Relaxed structures: LaTiNbO6

In LaTiNbO6, one O atom in 24 (site 2 of 6) was replaced by N, F or S. All runs used one cell of 36 atoms, in which the atoms and the lattice relaxed.

LaTiNbO6 (C2), relaxed in HSE06:
{"group": "C2", "cell": {"a": 11.205, "b": 8.841, "c": 5.248, "beta": 114.83}, "sites": [["La", "2a", 0, 0.9983, 0], ["La", "2b", 0, 0.3813, 0.5], ["Nb", "4c", 0.2318, 0.7699, 0.6991], ["O", "4c", 0.1407, 0.1484, 0.4003], ["O", "4c", 0.1411, 0.2285, 0.8991], ["O", "4c", 0.1418, 0.934, 0.775], ["O", "4c", 0.1424, 0.7662, 0.2922], ["O", "4c", 0.1429, 0.6076, 0.7979], ["O", "4c", 0.1472, 0.4461, 0.2802], ["Ti", "4c", 0.2374, 0.6054, 0.2058]]}

LaTiNbO6 (C2), relaxed in PBEsol:
{"group": "C2", "cell": {"a": 11.099, "b": 8.787, "c": 5.254, "beta": 114.94}, "sites": [["La", "2a", 0, 0.0029, 0], ["La", "2b", 0, 0.3762, 0.5], ["Nb", "4c", 0.2304, 0.7698, 0.6911], ["O", "4c", 0.1387, 0.1503, 0.4073], ["O", "4c", 0.1394, 0.2269, 0.9061], ["O", "4c", 0.1397, 0.9336, 0.7733], ["O", "4c", 0.1406, 0.7693, 0.2827], ["O", "4c", 0.1412, 0.604, 0.7901], ["O", "4c", 0.1454, 0.4469, 0.2795], ["Ti", "4c", 0.2358, 0.6055, 0.1976]]}

LaTiNbO6 (C2), relaxed in r2SCAN:
{"group": "C2", "cell": {"a": 11.19, "b": 8.857, "c": 5.274, "beta": 115.06}, "sites": [["La", "2a", 0, 0.3793, 0], ["La", "2b", 0, 0.9999, 0.5], ["Nb", "4c", 0.2304, 0.7698, 0.1952], ["O", "4c", 0.1404, 0.9339, 0.2724], ["O", "4c", 0.1405, 0.1496, 0.9043], ["O", "4c", 0.1407, 0.7676, 0.7864], ["O", "4c", 0.141, 0.2275, 0.403], ["O", "4c", 0.1412, 0.6059, 0.2931], ["O", "4c", 0.1462, 0.4464, 0.7785], ["Ti", "4c", 0.2361, 0.6056, 0.7021]]}

N substituting for O (site 2 of 6) in LaTiNbO6 (C2), 1 in 24, spin-polarized, relaxed in HSE06:
36
Lattice="3.4054 -4.4072 4.7993 3.3762 4.41 4.8222 -7.8106 -4.37 4.7203" pbc="T T T"
Nb 1.062 -2.027 3.326
O -3.136 -2.052 3.35
O 2.372 -0.471 3.488
O -0.11 -0.583 3.7
Ti -4.319 -3.448 3.845
O -0.155 -3.448 3.813
Ti 1.206 0.943 3.862
La -2.23 -0.065 4.657
La 3.368 4.374 4.83
O 1.608 -2.417 5.267
O 1.308 0.958 5.748
O -4.237 -3.415 5.764
Ti 0.02 -3.45 5.763
O 1.262 -5.015 5.863
O -1.21 -4.845 6.118
O -1.251 -2.03 6.169
O 4.351 2.36 6.228
O 4.095 -3.111 6.719
La -3.321 -5.405 7.168
La 2.283 -1.017 7.16
O 0.489 -3.066 7.631
O -5.385 -2.007 8.135
Nb -1.168 -1.983 8.101
O 0.182 -0.459 8.271
O -2.324 -0.522 8.472
O -2.361 -3.417 8.588
O -2.576 -6.767 9.068
O 2.971 -2.375 9.078
O -0.634 -2.334 10.04
Ti -2.154 -3.436 10.542
O -0.896 -4.947 10.621
O -3.384 -4.837 10.887
Nb -2.116 -6.401 10.978
Nb 3.375 -2.025 10.998
N 1.827 -3.145 11.505
O -1.705 -3.055 12.424

N substituting for O (site 2 of 6) in LaTiNbO6 (C2), 1 in 24, spin-polarized, relaxed in PBEsol:
36
Lattice="3.3549 -4.3502 4.7926 3.3359 4.3751 4.8289 -7.7631 -4.3262 4.7506" pbc="T T T"
Nb 1.037 -2 3.279
O -3.129 -1.981 3.422
O 2.348 -0.456 3.495
O 2.389 2.376 3.467
O -0.145 -0.575 3.71
Ti -4.309 -3.389 3.887
Ti 1.169 0.941 3.914
La 3.356 -4.337 4.799
O 1.613 -2.405 5.229
Ti 0.015 -3.417 5.721
O -4.242 -3.426 5.829
O 1.285 0.924 5.8
O 1.264 -4.954 5.868
O -1.237 -4.793 6.129
O -1.241 -1.975 6.133
O 3.984 -3.04 6.761
La -3.329 -5.408 7.19
La 2.24 -1.041 7.17
O 0.504 -3.012 7.608
Nb -1.154 -1.954 8.077
O 0.176 -0.439 8.319
O -2.353 -0.481 8.395
O -2.374 -3.387 8.57
O 3.168 0.932 8.61
O -2.64 -6.705 9.138
O 2.871 -2.346 9.126
La 1.13 -4.351 9.514
O -0.627 -2.313 10.021
Ti -2.191 -3.388 10.513
O -0.923 -4.89 10.643
O -3.421 -4.757 10.911
O -3.463 -1.924 10.926
Nb -2.136 -6.331 11.054
Nb 3.296 -2.001 11.062
N 1.756 -3.094 11.577
O -1.706 -2.992 12.412

N substituting for O (site 2 of 6) in LaTiNbO6 (C2), 1 in 24, spin-polarized, relaxed in r2SCAN:
36
Lattice="3.3856 -4.3967 4.8077 3.362 4.4126 4.8389 -7.8206 -4.3667 4.7612" pbc="T T T"
Nb 1.037 -2.022 3.312
O -3.147 -2.027 3.404
O 2.362 -0.466 3.509
O -0.133 -0.579 3.711
O -0.173 -3.46 3.807
Ti -4.322 -3.433 3.884
Ti 1.198 0.948 3.9
La -2.242 -0.035 4.707
La 3.358 4.397 4.845
O 1.603 -2.424 5.261
O -4.254 -3.434 5.825
Ti 0.006 -3.444 5.766
O 1.301 0.949 5.794
O 1.261 -5.01 5.892
O -1.234 -4.842 6.139
O -1.263 -2.014 6.169
O 4.329 2.393 6.215
O 4.053 -3.085 6.762
La -3.349 -5.428 7.211
La 2.261 -1.025 7.185
O 0.481 -3.051 7.641
Nb -1.187 -1.976 8.119
O -5.403 -1.987 8.217
O 0.169 -0.453 8.333
O -2.357 -0.497 8.452
O -2.393 -3.415 8.608
O -2.624 -6.764 9.144
O 2.922 -2.37 9.131
O -0.654 -2.332 10.061
Ti -2.198 -3.425 10.571
O -0.925 -4.935 10.68
O -3.427 -4.816 10.935
Nb -2.141 -6.394 11.053
Nb 3.335 -2.017 11.057
N 1.788 -3.134 11.58
O -1.733 -3.032 12.461

F substituting for O (site 2 of 6) in LaTiNbO6 (C2), 1 in 24, spin-polarized, relaxed in HSE06:
36
Lattice="3.4301 -4.4686 4.7987 3.3603 4.3961 4.7801 -7.8323 -4.3809 4.7417" pbc="T T T"
O -3.253 -2.078 3.29
Nb 1.112 -1.999 3.38
O 2.396 -0.531 3.474
O -0.15 -0.632 3.706
O -0.156 -3.499 3.832
Ti 1.142 0.989 3.832
Ti -4.36 -3.484 3.934
La -2.283 -0.125 4.596
O 1.578 -2.443 5.283
Ti -0.065 -3.501 5.724
O -4.221 -3.418 5.746
O 1.374 -5.056 5.841
O 1.253 0.809 5.858
Nb 0.181 2.383 6.075
O -1.153 -4.951 6.151
O -1.294 -2.097 6.157
O 4.352 2.29 6.21
O 4.135 -3.172 6.661
La -3.337 -5.392 7.23
La 2.247 -1.047 7.151
O 0.46 -3.128 7.636
O -5.379 -1.992 8.101
Nb -1.156 -2.035 8.106
O 0.146 -0.491 8.231
O -2.323 -0.565 8.478
O -2.374 -3.45 8.59
O -2.539 -6.851 9.027
O 2.899 -2.471 9.101
La -4.423 0.002 9.488
O -0.648 -2.359 10.054
O -0.896 -5 10.587
Ti -2.172 -3.443 10.56
O -3.395 -4.906 10.864
Nb -2.148 -6.408 10.99
F 1.828 -3.286 11.39
O -1.715 -3.13 12.42

F substituting for O (site 2 of 6) in LaTiNbO6 (C2), 1 in 24, spin-polarized, relaxed in PBEsol:
36
Lattice="3.3638 -4.4214 4.7795 3.3156 4.3807 4.7753 -7.7635 -4.3607 4.7574" pbc="T T T"
O -3.208 -2.058 3.345
Nb 1.054 -2.006 3.315
O 2.347 -0.479 3.459
O -0.178 -0.605 3.668
Ti 1.122 0.967 3.88
Ti -4.313 -3.458 3.976
O 1.578 -2.434 5.223
Ti -0.078 -3.464 5.698
O 1.342 -4.99 5.842
O -4.194 -3.429 5.811
O 1.219 0.757 5.831
O -1.198 -4.898 6.13
O -1.303 -2.021 6.107
O 4.009 -3.115 6.7
La 2.199 -1.081 7.131
La -3.343 -5.405 7.221
O 0.469 -3.073 7.585
Nb -1.18 -2.003 8.06
O -5.366 -1.987 8.187
O 0.139 -0.477 8.231
O -2.346 -0.552 8.481
O 3.131 0.901 8.546
O -2.375 -3.458 8.557
O -2.589 -6.798 9.075
O 2.816 -2.463 9.095
La 1.095 -4.487 9.403
La -4.357 -8.742 9.514
O -0.621 -2.367 10.007
Ti -2.182 -3.418 10.508
O -0.901 -4.967 10.619
O -3.413 -4.847 10.879
O -3.475 -2.028 10.894
Nb 3.517 -2.024 10.893
Nb -2.163 -6.364 11.031
F 1.727 -3.202 11.426
O -1.697 -3.05 12.381

F substituting for O (site 2 of 6) in LaTiNbO6 (C2), 1 in 24, spin-polarized, relaxed in r2SCAN:
36
Lattice="3.3981 -4.4593 4.7982 3.3468 4.4128 4.7908 -7.8258 -4.3947 4.7673" pbc="T T T"
O -3.229 -2.084 3.34
Nb 1.074 -2.006 3.351
O 2.366 -0.494 3.474
O -0.17 -0.612 3.681
O -0.183 -3.497 3.803
Ti 1.134 0.989 3.882
Ti -4.338 -3.482 3.965
La -2.286 -0.091 4.631
O 1.572 -2.446 5.257
Ti -0.086 -3.492 5.722
O -4.218 -3.441 5.802
O 1.352 -5.032 5.862
O 1.228 0.763 5.851
O -1.189 -4.94 6.146
O -1.315 -2.063 6.144
O 4.324 2.328 6.179
O 4.077 -3.145 6.706
La -3.354 -5.427 7.245
La 2.224 -1.068 7.156
O 0.45 -3.109 7.622
Nb -1.188 -2.023 8.106
O -5.398 -2.007 8.186
O 0.136 -0.486 8.265
O -2.348 -0.555 8.495
O -2.394 -3.469 8.596
O -2.577 -6.852 9.086
O 2.856 -2.482 9.114
La -4.432 0.029 9.536
O -0.645 -2.381 10.053
Ti -2.198 -3.447 10.565
O -0.91 -5.005 10.651
O -3.42 -4.899 10.898
Nb 3.569 -2.052 10.905
Nb -2.165 -6.419 11.046
F 1.772 -3.236 11.45
O -1.725 -3.092 12.431

S substituting for O (site 2 of 6) in LaTiNbO6 (C2), 1 in 24, relaxed in HSE06 (doubtful: the cells may differ in a second way, such as a distortion that only some of them made, so their differences needn't come from the stated change):
36
Lattice="3.3424 -4.3366 4.8169 3.5501 4.6031 4.9201 -7.9527 -4.6005 4.6607" pbc="T T T"
O 1.001 1.092 1.543
O -2.992 -2.595 2.77
Ti 1.152 0.972 3.434
O 2.421 -0.555 3.483
O -0.066 -0.408 3.738
Nb 1.189 -1.988 3.811
O -0.478 -3.066 4.26
La -2.287 -1.225 4.629
O -4.039 -3.22 5.266
O 1.675 1.362 5.34
O 1.316 -2.039 5.732
O 1.242 -4.858 5.836
O -1.247 -4.88 6.116
Ti -0.001 -3.39 6.189
O -1.477 -2.253 6.675
O 4.212 2.266 6.79
La -3.391 -4.57 7.203
La 2.313 0.089 7.294
O -5.143 -2.523 7.655
O 0.192 -3.444 8.118
O 0.228 -0.563 8.345
Ti -1.036 0.962 8.362
Nb -0.991 -2.019 8.642
O -2.452 -6.466 8.663
O 3.344 -1.819 8.685
O -2.252 -0.41 8.662
O -2.644 -3.114 9.036
La -4.398 -1.08 9.486
Nb -2.353 -6.43 10.589
O -1.034 -4.901 10.648
O -0.982 -2.031 10.568
Nb 3.521 -1.746 10.607
O -3.53 -4.97 10.898
S 1.673 -3.225 10.923
Ti -2.19 -3.456 10.974
O -2.01 -3.44 12.912

S substituting for O (site 2 of 6) in LaTiNbO6 (C2), 1 in 24, relaxed in PBEsol (doubtful: the cells may differ in a second way, such as a distortion that only some of them made, so their differences needn't come from the stated change):
36
Lattice="3.3027 -4.3262 4.8001 3.4722 4.563 4.9017 -7.8674 -4.5436 4.6921" pbc="T T T"
O 0.976 1.033 1.488
O -2.926 -2.574 2.746
Ti 1.12 0.965 3.399
O 2.404 -0.558 3.482
O -0.1 -0.404 3.738
Nb 1.17 -1.985 3.838
O -0.503 -3.053 4.293
La -2.289 -1.254 4.635
O -3.968 -3.167 5.245
O 1.677 1.388 5.291
O 1.243 -4.813 5.845
O 1.279 -1.987 5.777
O -1.268 -4.862 6.098
Ti -0.001 -3.375 6.225
O -1.534 -2.264 6.715
O 4.085 2.204 6.81
La -3.36 -4.461 7.216
La 2.268 0.123 7.259
O -5.08 -2.496 7.633
O 0.158 -3.466 8.15
O 0.216 -0.562 8.335
Ti -1.058 0.959 8.321
O -2.419 -6.391 8.612
O 3.276 -1.81 8.616
Nb -1.01 -2.004 8.672
O -2.28 -0.4 8.66
O -2.678 -3.072 9.088
La -4.393 -1.106 9.523
Nb -2.357 -6.393 10.546
Nb 3.426 -1.747 10.549
O -0.994 -1.983 10.621
O -1.026 -4.859 10.656
O -3.537 -4.942 10.884
S 1.611 -3.245 10.871
Ti -2.182 -3.432 11.024
O -2.023 -3.44 12.96

S substituting for O (site 2 of 6) in LaTiNbO6 (C2), 1 in 24, relaxed in r2SCAN (doubtful: the cells may differ in a second way, such as a distortion that only some of them made, so their differences needn't come from the stated change):
36
Lattice="3.3326 -4.357 4.8227 3.5103 4.5915 4.9165 -7.9458 -4.5839 4.7119" pbc="T T T"
O 0.983 1.051 1.505
O -2.975 -2.595 2.769
Ti 1.13 0.965 3.425
O 2.416 -0.561 3.502
O -0.086 -0.412 3.742
Nb 1.184 -2.001 3.839
O -0.488 -3.076 4.298
La -2.307 -1.247 4.652
O -4.029 -3.2 5.279
O 1.671 1.383 5.322
O 1.296 -2.015 5.785
O 1.242 -4.854 5.872
O -1.266 -4.893 6.124
Ti -0.003 -3.396 6.234
O -1.518 -2.277 6.729
O 4.153 2.227 6.82
La -3.4 -4.548 7.234
La 2.28 0.082 7.286
O -5.151 -2.52 7.676
O 0.166 -3.478 8.169
O 0.207 -0.571 8.383
Ti -1.07 0.957 8.37
O -2.453 -6.46 8.673
Nb -1.017 -2.029 8.696
O 3.308 -1.837 8.668
O -2.291 -0.414 8.689
O -2.678 -3.115 9.106
La -4.43 -1.091 9.555
Nb -2.387 -6.447 10.613
O -1.015 -2.012 10.645
Nb 3.467 -1.763 10.604
O -1.052 -4.904 10.703
O -3.563 -4.984 10.933
S 1.634 -3.26 10.929
Ti -2.206 -3.466 11.046
O -2.039 -3.458 12.994
